Relaxed structures: GaAs

Films of GaAs with (110) faces were cut to different thicknesses. Each has the bulk's composition, and bare surfaces. The in-plane lattice was held at the bulk's, and all atoms relaxed.

The (110) surface of GaAs (F-43m), 8.1 Å film, relaxed in PBE (GPAW):
8
Lattice="5.7679 0 0 0 4.0785 0 0 0 19.0991" pbc="T T F"
As 4.352 0 6.231
Ga 3.16 2.039 6.973
Ga 5.61 0 8.402
As 1.298 2.039 8.59
As 4.182 0 10.509
Ga 2.726 2.039 10.697
Ga 0.276 0 12.126
As 1.468 2.039 12.868

The (110) surface of GaAs (F-43m), 12.2 Å film, relaxed in PBE (GPAW):
12
Lattice="5.7679 0 0 0 4.0785 0 0 0 23.1652" pbc="T T F"
As 4.405 0 6.236
Ga 3.205 2.039 6.953
Ga 5.65 0 8.419
As 1.331 2.039 8.556
As 4.245 0 10.518
Ga 2.793 2.039 10.608
Ga 5.677 0 12.558
As 1.361 2.039 12.647
As 4.215 0 14.609
Ga 2.766 2.039 14.746
Ga 0.321 0 16.213
As 1.521 2.039 16.929
